Relaxed structures: InAl3N4

In InAl3N4, every Al atom was replaced by B, Sc or Ga. Each began in the structure of InAl3N4, and the atoms and the lattice relaxed within its symmetry.

InSc3N4 (P-6m2), relaxed in PBE:
{"group": "P-6m2", "cell": {"a": 3.739, "c": 9.207}, "sites": [["In", "1a", 0, 0, 0], ["N", "1e", "2/3", "1/3", 0], ["N", "1f", "2/3", "1/3", 0.5], ["N", "2g", 0, 0, 0.2613], ["Sc", "1b", 0, 0, 0.5], ["Sc", "2i", "2/3", "1/3", 0.2549]]}

InGa3N4 (P3m1), held on the lattice of InAl3N4, relaxed in PBE:
{"group": "P3m1", "cell": {"a": 3.23, "c": 10.547}, "sites": [["Ga", "1a", 0, 0, 0.7512], ["Ga", "1c", "2/3", "1/3", 0.512], ["Ga", "1c", "2/3", "1/3", 0.99], ["In", "1a", 0, 0, 0.253], ["N", "1a", 0, 0, 0.4555], ["N", "1a", 0, 0, 0.9336], ["N", "1c", "2/3", "1/3", 0.1701], ["N", "1c", "2/3", "1/3", 0.6945]]}
